Cubic BaSrLaFeO6 from first principles

This crystal was modelled from Ba2LaFeO6 (Fm-3m) by replacing 50% of the Ba by Sr in an ordered pattern.

Method
HSE06: hybrid DFT (VASP), gave the structure
r2SCAN: meta-GGA DFT (VASP), relaxed for itself
PBEsol+SOC: plane-wave DFT (VASP), at the HSE06 geometry

Computing times, on virtual CPUs of a shared Intel Xeon server
Method | k-points | One run
HSE06 (VASP) | 2×2×2 | not given
r2SCAN (VASP) | 6×6×6 | not given
PBEsol+SOC (VASP) | 6×6×6 | not given
MS2 (GPAW) | 6×6×6 | 23 min on 8 CPUs
B1WC (VASP) | 3×3×3 | not given
One run is the wall time to compute the 10-atom cell from scratch, at fixed geometry with those k-points, plus any analysis of its bands, orbitals and charges, which differs between methods. Semilocal runs correct the energies, forces and stresses of HSE06 (VASP) for a coarse k-mesh, and a single run's time leaves them out.

A machine-learned potential finds that this structure, once disturbed, distorts and gains at least 10 meV per atom. The HSE06 k-mesh is coarse, which can put its gap about 0.1 eV off. Bulk BaSrLaFeO6 was computed with parallel spins. At its relaxed geometry under PBEsol, one antiparallel start ends about 25 meV per magnetic atom lower, so the moment, gap and stability given are not the ground state's. That test may not hold for HSE06, which finds much larger moments.

Structure
The crystal is cubic (F-43m). Its primitive cell in fractional coordinates:
a, b, c = 5.882, 5.882, 5.882 Å; α, β, γ = 60°, 60°, 60°
O 0.7232 0.2768 0.2768
O 0.2768 0.7232 0.7232
O 0.2768 0.7232 0.2768
O 0.7232 0.2768 0.7232
O 0.2768 0.2768 0.7232
O 0.7232 0.7232 0.2768
Fe 0.5 0.5 0.5
Sr 0.25 0.25 0.25
Ba 0.75 0.75 0.75
La 0 0 0

Properties
Property | Method and value
Band gap (eV) | HSE06 gives 2.07, r2SCAN gives 1.01, PBEsol+SOC gives 0.37
Formation energy (eV/atom) | HSE06 gives −2.391, r2SCAN gives −2.652
Spin moment per atom (μB) | HSE06 gives 0.30, r2SCAN gives 0.30, PBEsol+SOC gives 0.30
Volume per atom (Å³) | HSE06 gives 14.39, r2SCAN gives 14.47

In HSE06 the valence edge is mainly O p. In Quantum ESPRESSO, PBEsol gives a band gap of 0.48 eV (while in VASP it gives 0.39 eV). PBEsol+DMFT in the program w2dynamics has no result, as its self-consistent loop didn't settle.

Stability
At 0 K, HSE06 finds it unstable against strain.